HfTaInAl (P4mm)

This crystal was built from HfTiInAl (P4mm) by replacing Ti by Ta.

Structure relaxed by r2SCAN in our DFT code. Relaxed separately: the hybrid HSE06 (our DFT code).

Computing times, on virtual CPUs of a shared AMD EPYC server
Method | k-points | One run
r2SCAN (our DFT code) | 12×12×4 | 54 s on 1 CPU
TM (VASP) | 12×12×4 | not given
MS2 (GPAW) | 12×12×4 | not given
HSE06 (our DFT code) | 10×10×3 | 57 s on 2 CPUs
HSEsol (our DFT code) | 10×10×3 | 60 s on 2 CPUs
One run is the wall time to compute the 4-atom cell from scratch, at fixed geometry with those k-points, plus any analysis of its bands, orbitals and charges, which differs between methods.

The plasma energy is the unscreened one, from the bands' slopes on the Fermi surface, which was sampled on a fine grid of its own, and not on the k-mesh. It is not the plasmon's energy, which is shifted by transitions between bands. Among metals that have been measured, Drude fits to optical data mostly come within 10% of such values for simple and noble metals. They are up to about 40% lower for transition metals and their compounds, and lower still for strongly correlated ones. The mean over directions is a root mean square. Spin-orbit coupling can matter with Hf and Ta: in tests on metals with 5d elements, it lowered the plasma energy by 5% typically and 17% at most. The resistivity is only the part that phonons cause in a perfect, ordered crystal, by the Boltzmann equation with harmonic phonons and no thermal expansion. In tests, half of 74 compounds measured 1.1 to 2 times r2SCAN's value, or 1.2 to 2.1 times PBEsol's, in part from their defects. A quarter measured more, carbides often several times as much, and a few about a third less than was computed. Spin-orbit coupling is left out, and can matter with Hf or Ta: in tests with Ta, W, Re, Ir and Pt, leaving it out put the resistivity 4 to 36% low. The mean over directions is the inverse of the mean conductivity, and is near a polycrystal's value. HSE06 tends to make a metal's bands too wide and its moments too large, so a GGA is often nearer to measurement.

data_HfTaInAl
_symmetry_space_group_name_H-M 'P4mm'
_symmetry_Int_Tables_number 99
_cell_length_a 2.975
_cell_length_b 2.975
_cell_length_c 8.524
_cell_angle_alpha 90
_cell_angle_beta 90
_cell_angle_gamma 90
loop_
_atom_site_label
_atom_site_fract_x
_atom_site_fract_y
_atom_site_fract_z
Al1 0.5 0.5 0.2351
Ta1 0 0 0.4577
In1 0.5 0.5 0.7212
Hf1 0 0 0.9997

Method | Formation energy (eV/atom) | Volume per atom (Å³) | Resistivity from phonons at 300 K (mean over directions), in μΩ cm | Drude plasma energy (mean over directions), in eV
r2SCAN | −0.198 | 18.87 | 17.0 | 4.35
HSE06 | −0.193 | 18.88 | n/a | n/a

It has no band gap in r2SCAN, and the states at the Fermi level are mainly Hf d and Ta d. It has none in HSE06 or HSEsol either.

At 0 K, r2SCAN finds no imaginary vibration in a supercell of 128 atoms.